Relaxed structures: Ba2Ag4SbAs3

In Ba2Ag4SbAs3, one As atom in 9 (5-fold site) was replaced by Ge, Sn or Pb. All runs used one cell of 30 atoms, in which the atoms and the lattice relaxed.

Ba2Ag4SbAs3 (C222), relaxed in PBEsol:
{"group": "C222", "cell": {"a": 6.452, "b": 6.456, "c": 11.206}, "sites": [["Ag", "2a", 0, 0, 0], ["Ag", "2b", 0, 0.5, 0], ["Ag", "4k", 0.25, 0.25, 0.3596], ["As", "2d", 0, 0, 0.5], ["As", "4k", 0.25, 0.25, 0.1301], ["Ba", "4k", 0.25, 0.25, 0.7636], ["Sb", "2c", 0, 0.5, 0.5]]}

Ge substituting for As (5-fold site) in Ba2Ag4SbAs3 (C222), 1 in 9, relaxed in PBEsol:
30
Lattice="4.5828 4.5794 0 -9.1856 4.5993 0 0 0 11.0891" pbc="T T T"
Ag -4.596 4.593 0.005
Ag -2.305 6.882 0.002
As -6.892 4.596 1.436
As -2.3 4.589 1.436
As 2.288 4.583 1.421
Ba -0.003 2.293 2.643
Ba -4.601 6.887 2.636
Ba -0.009 6.877 2.636
Ag -6.892 4.598 4.011
Ag -2.3 4.587 4.011
Ag 2.288 4.583 4.003
As 0 0.006 5.545
As -4.596 4.593 5.544
As -0.007 4.58 5.545
Sb -2.305 6.882 5.544
Sb -2.287 2.295 5.551
Sb 2.28 2.291 5.551
Ag -4.591 2.299 7.086
Ag -0.003 2.293 7.129
Ag -4.601 6.886 7.086
Ba -6.871 4.577 8.439
Ba -2.322 4.608 8.439
Ba 2.288 4.583 8.424
Ge -0.003 2.293 9.667
As 0.02 6.849 9.668
As -4.63 6.916 9.668
Ag 0.011 0.057 11.075
Ag -2.239 2.308 11.074
Ag 2.232 2.278 11.074
Ag -0.018 4.529 11.075

Sn substituting for As (5-fold site) in Ba2Ag4SbAs3 (C222), 1 in 9, relaxed in PBEsol:
30
Lattice="4.6195 4.6133 0 -9.259 4.6333 0 0 0 11.071" pbc="T T T"
Ag -2.438 2.339 0.032
Ag -4.633 4.627 0.017
Ag -0.031 4.742 0.034
Ag -6.828 6.914 0.032
Ag -2.323 6.933 0.013
Ag -4.615 9.125 0.034
As -6.94 4.621 1.447
As -2.326 4.632 1.447
As 2.306 4.617 1.414
Ba -0.003 2.31 2.581
Ba -4.643 2.334 2.701
Ba -4.623 6.919 2.701
Ag -6.958 4.636 4.026
Ag -2.307 4.617 4.026
Ag 2.306 4.617 3.993
As -0.008 0.005 5.52
Sb -2.3 2.305 5.523
Sb 2.293 2.315 5.523
As -4.633 4.627 5.527
As 0.001 4.615 5.52
Sb -2.323 6.933 5.531
Ag -0.003 2.31 7.047
Ag -4.647 6.945 7.023
Ag 0 6.922 7.023
Ba -6.904 4.593 8.39
Ba 2.306 4.617 8.387
Ba -2.362 4.661 8.39
As -4.642 2.329 9.601
As -4.624 6.924 9.601
Sn -0.003 2.31 9.75

Pb substituting for As (5-fold site) in Ba2Ag4SbAs3 (C222), 1 in 9, relaxed in PBEsol:
30
Lattice="4.6384 4.6288 0 -9.3024 4.6544 0 0 0 11.0468" pbc="T T T"
Ag -4.655 4.646 0.018
Ag -2.336 6.96 0.014
Ag -2.53 2.365 0.063
Ag -0.048 4.839 0.066
Ag -6.781 6.927 0.063
Ag -4.624 9.081 0.066
As -6.971 4.64 1.449
As 2.315 4.633 1.384
As -2.34 4.652 1.449
Ba -0.004 2.319 2.569
Ba -4.677 2.358 2.728
Ba -4.634 6.933 2.728
Ag -2.313 4.631 4.031
Ag 2.315 4.633 3.964
Ag -6.997 4.66 4.031
Sb -2.316 2.303 5.502
Sb 2.308 2.334 5.502
As -4.655 4.646 5.513
As 0.007 4.637 5.498
As 4.623 4.629 5.498
Sb -2.336 6.96 5.519
Ag -0.004 2.319 6.975
Ag -0.002 6.947 6.985
Ag -4.671 6.974 6.985
Ba -6.933 4.611 8.355
Ba 2.315 4.633 8.375
Ba -2.378 4.681 8.355
As -4.68 2.355 9.556
As -4.631 6.936 9.556
Pb -0.004 2.319 9.76
